Relaxed structures: ScHfRhZn

One point defect at a time was put into ScHfRhZn: Zn vacancy; Hf-on-Zn antisite; Rh vacancy. The perfect cell has 32 atoms. Its lattice was held, and the atoms relaxed.

ScHfRhZn (F-43m), relaxed in r2SCAN:
{"group": "F-43m", "cell": {"a": 6.546}, "sites": [["Hf", "4b", 0, 0, 0.5], ["Rh", "4d", 0.25, 0.25, 0.75], ["Sc", "4a", 0, 0, 0], ["Zn", "4c", 0.25, 0.25, 0.25]]}

ScHfRhZn (F-43m), relaxed in PBEsol:
{"group": "F-43m", "cell": {"a": 6.496}, "sites": [["Hf", "4b", 0, 0, 0.5], ["Rh", "4d", 0.25, 0.25, 0.75], ["Sc", "4a", 0, 0, 0], ["Zn", "4c", 0.25, 0.25, 0.25]]}

A neutral Zn vacancy in ScHfRhZn (F-43m), 32-atom cell, relaxed in r2SCAN:
{"group": "F-43m", "cell": {"a": 13.091}, "sites": [["Hf", "16e", 0.1205, 0.1205, 0.8795], ["Hf", "16e", 0.1258, 0.1258, 0.3742], ["Rh", "4c", 0.25, 0.25, 0.25], ["Rh", "4d", 0.25, 0.25, 0.75], ["Rh", "24f", 0, 0, 0.251], ["Sc", "16e", 0.1224, 0.1224, 0.1224], ["Sc", "16e", 0.1262, 0.1262, 0.6262], ["Zn", "4b", 0, 0, 0.5], ["Zn", "24g", 0.0016, 0.25, 0.75]]}

A neutral Zn vacancy in ScHfRhZn (F-43m), 32-atom cell, relaxed in PBEsol:
{"group": "F-43m", "cell": {"a": 12.992}, "sites": [["Hf", "16e", 0.1202, 0.1202, 0.8798], ["Hf", "16e", 0.1259, 0.1259, 0.3741], ["Rh", "4c", 0.25, 0.25, 0.25], ["Rh", "4d", 0.25, 0.25, 0.75], ["Rh", "24f", 0, 0, 0.2516], ["Sc", "16e", 0.1221, 0.1221, 0.1221], ["Sc", "16e", 0.1262, 0.1262, 0.6262], ["Zn", "4b", 0, 0, 0.5], ["Zn", "24g", 0.0016, 0.25, 0.75]]}

A neutral Hf-on-Zn antisite in ScHfRhZn (F-43m), 32-atom cell, relaxed in r2SCAN:
{"group": "F-43m", "cell": {"a": 13.091}, "sites": [["Hf", "4a", 0, 0, 0], ["Hf", "16e", 0.124, 0.124, 0.376], ["Hf", "16e", 0.1259, 0.1259, 0.8741], ["Rh", "4c", 0.25, 0.25, 0.25], ["Rh", "4d", 0.25, 0.25, 0.75], ["Rh", "24f", 0, 0, 0.2519], ["Sc", "16e", 0.125, 0.125, 0.625], ["Sc", "16e", 0.1276, 0.1276, 0.1276], ["Zn", "4b", 0, 0, 0.5], ["Zn", "24g", 0.0005, 0.25, 0.25]]}

A neutral Hf-on-Zn antisite in ScHfRhZn (F-43m), 32-atom cell, relaxed in PBEsol:
{"group": "F-43m", "cell": {"a": 12.992}, "sites": [["Hf", "4a", 0, 0, 0], ["Hf", "16e", 0.1241, 0.1241, 0.3759], ["Hf", "16e", 0.1256, 0.1256, 0.8744], ["Rh", "4c", 0.25, 0.25, 0.25], ["Rh", "4d", 0.25, 0.25, 0.75], ["Rh", "24f", 0, 0, 0.2522], ["Sc", "16e", 0.125, 0.125, 0.625], ["Sc", "16e", 0.1273, 0.1273, 0.1273], ["Zn", "4b", 0, 0, 0.5], ["Zn", "24g", 0.0004, 0.25, 0.25]]}

A neutral Rh vacancy in ScHfRhZn (F-43m), 32-atom cell, relaxed in r2SCAN:
{"group": "F-43m", "cell": {"a": 13.091}, "sites": [["Hf", "16e", 0.1238, 0.1238, 0.3762], ["Hf", "16e", 0.1256, 0.1256, 0.8744], ["Rh", "4c", 0.25, 0.25, 0.25], ["Rh", "24f", 0, 0, 0.2497], ["Sc", "16e", 0.1247, 0.1247, 0.1247], ["Sc", "16e", 0.1278, 0.1278, 0.6278], ["Zn", "4a", 0, 0, 0], ["Zn", "4b", 0, 0, 0.5], ["Zn", "24g", 0.0005, 0.25, 0.75]]}

A neutral Rh vacancy in ScHfRhZn (F-43m), 32-atom cell, relaxed in PBEsol:
{"group": "F-43m", "cell": {"a": 12.992}, "sites": [["Hf", "16e", 0.1238, 0.1238, 0.3762], ["Hf", "16e", 0.1257, 0.1257, 0.8743], ["Rh", "4c", 0.25, 0.25, 0.25], ["Rh", "24f", 0, 0, 0.2499], ["Sc", "16e", 0.1245, 0.1245, 0.1245], ["Sc", "16e", 0.1279, 0.1279, 0.6279], ["Zn", "4a", 0, 0, 0], ["Zn", "4b", 0, 0, 0.5], ["Zn", "24g", 0.0005, 0.25, 0.25]]}
